Relaxed structures: Ni5Si2

Films of Ni5Si2 were cut with (010) or (110) faces. Each has the bulk's composition, and bare surfaces. The in-plane lattice was held at the bulk's, and all atoms relaxed.

Ni5Si2 (Cccm), relaxed in PBEsol:
{"group": "Cccm", "cell": {"a": 5.643, "b": 11.0, "c": 4.862}, "sites": [["Ni", "4a", 0, 0, 0.25], ["Ni", "8h", 0, 0.229, 0.25], ["Ni", "8l", 0.1627, 0.4059, 0.5], ["Si", "8l", 0.2325, 0.3835, 0]]}

The (010) surface of Ni5Si2 (Cccm), 11.0 Å film, relaxed in r2SCAN:
28
Lattice="4.871 0 0 0 5.6519 0 0 0 23.5343" pbc="T T F"
Ni 1.218 2.827 6.628
Ni 3.653 2.827 6.628
Si 2.436 1.324 7.721
Si 0 4.33 7.721
Ni 0 0.872 7.938
Ni 2.436 4.783 7.938
Ni 1.218 2.827 9.046
Ni 3.653 2.827 9.046
Ni 2.436 0.901 10.039
Ni 0 4.754 10.039
Si 0 1.318 10.289
Si 2.436 4.337 10.289
Ni 1.218 2.827 11.542
Ni 3.653 2.827 11.542
Ni 1.218 0.001 11.992
Ni 3.653 0.001 11.992
Si 0 1.511 13.245
Si 2.436 4.144 13.245
Ni 2.436 1.928 13.495
Ni 0 3.726 13.495
Ni 1.218 0.001 14.489
Ni 3.653 0.001 14.489
Ni 0 1.957 15.596
Ni 2.436 3.698 15.596
Si 2.436 1.504 15.814
Si 0 4.15 15.814
Ni 1.218 0.001 16.907
Ni 3.653 0.001 16.907

The (010) surface of Ni5Si2 (Cccm), 11.0 Å film, relaxed in PBEsol:
28
Lattice="4.8623 0 0 0 5.6433 0 0 0 23.5343" pbc="T T F"
Ni 1.216 2.823 6.635
Ni 3.647 2.823 6.635
Si 2.431 1.316 7.728
Si 0 4.33 7.728
Ni 0 0.882 7.935
Ni 2.431 4.764 7.935
Ni 1.216 2.823 9.051
Ni 3.647 2.823 9.051
Ni 2.431 0.909 10.048
Ni 0 4.737 10.048
Si 0 1.31 10.287
Si 2.431 4.336 10.287
Ni 1.216 2.823 11.543
Ni 3.647 2.823 11.543
Ni 1.216 0.001 11.992
Ni 3.647 0.001 11.992
Si 0 1.515 13.247
Si 2.431 4.132 13.247
Ni 2.431 1.915 13.486
Ni 0 3.731 13.486
Ni 1.216 0.001 14.483
Ni 3.647 0.001 14.483
Ni 0 1.943 15.6
Ni 2.431 3.703 15.6
Si 2.431 1.508 15.806
Si 0 4.138 15.806
Ni 1.216 0.001 16.9
Ni 3.647 0.001 16.9

The (010) surface of Ni5Si2 (Cccm), 11.0 Å film, relaxed in r2SCAN+rVV10:
28
Lattice="4.8545 0 0 0 5.6406 0 0 0 23.5343" pbc="T T F"
Ni 1.214 2.822 6.634
Ni 3.641 2.822 6.634
Si 2.427 1.319 7.726
Si 0 4.324 7.726
Ni 0 0.872 7.949
Ni 2.427 4.771 7.949
Ni 1.214 2.822 9.051
Ni 3.641 2.822 9.051
Ni 2.427 0.903 10.045
Ni 0 4.741 10.045
Si 0 1.313 10.294
Si 2.427 4.331 10.294
Ni 1.214 2.822 11.542
Ni 3.641 2.822 11.542
Ni 1.214 0.001 11.992
Ni 3.641 0.001 11.992
Si 0 1.511 13.241
Si 2.427 4.133 13.241
Ni 2.427 1.921 13.489
Ni 0 3.723 13.489
Ni 1.214 0.001 14.483
Ni 3.641 0.001 14.483
Ni 0 1.951 15.585
Ni 2.427 3.692 15.585
Si 2.427 1.504 15.808
Si 0 4.139 15.808
Ni 1.214 0.001 16.9
Ni 3.641 0.001 16.9

The (110) surface of Ni5Si2 (Cccm), 10.0 Å film, relaxed in r2SCAN:
28
Lattice="4.871 0 0 0 6.1905 0 0 0 22.3513" pbc="T T F"
Ni 2.436 3.367 6.656
Si 0 3.074 6.808
Ni 0 5.335 7.425
Ni 1.211 1.304 7.627
Ni 3.66 1.304 7.627
Si 2.436 5.47 7.642
Ni 1.224 3.651 8.714
Ni 3.647 3.651 8.714
Si 2.436 1.823 9.455
Ni 1.221 5.904 9.688
Ni 3.65 5.904 9.688
Ni 0 1.873 9.943
Si 0 4.161 10.642
Ni 2.436 3.717 10.849
Ni 2.436 0.922 11.502
Si 0 0.478 11.709
Ni 0 2.766 12.409
Ni 1.221 4.925 12.663
Ni 3.65 4.925 12.663
Si 2.436 2.816 12.897
Ni 1.224 0.987 13.638
Ni 3.647 0.987 13.638
Ni 1.211 3.334 14.725
Ni 3.66 3.334 14.725
Si 2.436 5.359 14.709
Ni 0 5.494 14.926
Si 0 1.564 15.543
Ni 2.436 1.271 15.695

The (110) surface of Ni5Si2 (Cccm), 10.0 Å film, relaxed in PBEsol:
28
Lattice="4.8623 0 0 0 6.1815 0 0 0 22.3513" pbc="T T F"
Ni 2.431 3.33 6.666
Si 0 3.069 6.812
Ni 0 5.332 7.44
Ni 1.209 1.296 7.634
Ni 3.653 1.296 7.634
Si 2.431 5.452 7.643
Ni 1.222 3.642 8.716
Ni 3.64 3.642 8.716
Si 2.431 1.819 9.469
Ni 1.219 5.892 9.693
Ni 3.643 5.892 9.693
Ni 0 1.866 9.934
Si 0 4.145 10.643
Ni 2.431 3.735 10.842
Ni 2.431 0.897 11.51
Si 0 0.487 11.708
Ni 0 2.766 12.417
Ni 1.219 4.922 12.658
Ni 3.643 4.922 12.658
Si 2.431 2.813 12.882
Ni 1.222 0.99 13.635
Ni 3.64 0.99 13.635
Ni 1.209 3.336 14.717
Ni 3.653 3.336 14.717
Si 2.431 5.361 14.709
Ni 0 5.482 14.911
Si 0 1.563 15.539
Ni 2.431 1.302 15.685

The (110) surface of Ni5Si2 (Cccm), 10.0 Å film, relaxed in r2SCAN+rVV10:
28
Lattice="4.8545 0 0 0 6.1749 0 0 0 22.3513" pbc="T T F"
Ni 2.427 3.356 6.661
Si 0 3.069 6.805
Ni 0 5.325 7.431
Ni 1.206 1.304 7.636
Ni 3.648 1.304 7.636
Si 2.427 5.458 7.641
Ni 1.22 3.643 8.716
Ni 3.635 3.643 8.716
Si 2.427 1.82 9.464
Ni 1.218 5.89 9.689
Ni 3.637 5.89 9.689
Ni 0 1.87 9.944
Si 0 4.151 10.644
Ni 2.427 3.718 10.847
Ni 2.427 0.909 11.505
Si 0 0.476 11.707
Ni 0 2.758 12.407
Ni 1.218 4.912 12.662
Ni 3.637 4.912 12.662
Si 2.427 2.807 12.887
Ni 1.22 0.984 13.635
Ni 3.635 0.984 13.635
Ni 1.206 3.323 14.715
Ni 3.648 3.323 14.715
Si 2.427 5.344 14.71
Ni 0 5.477 14.921
Si 0 1.558 15.546
Ni 2.427 1.271 15.691
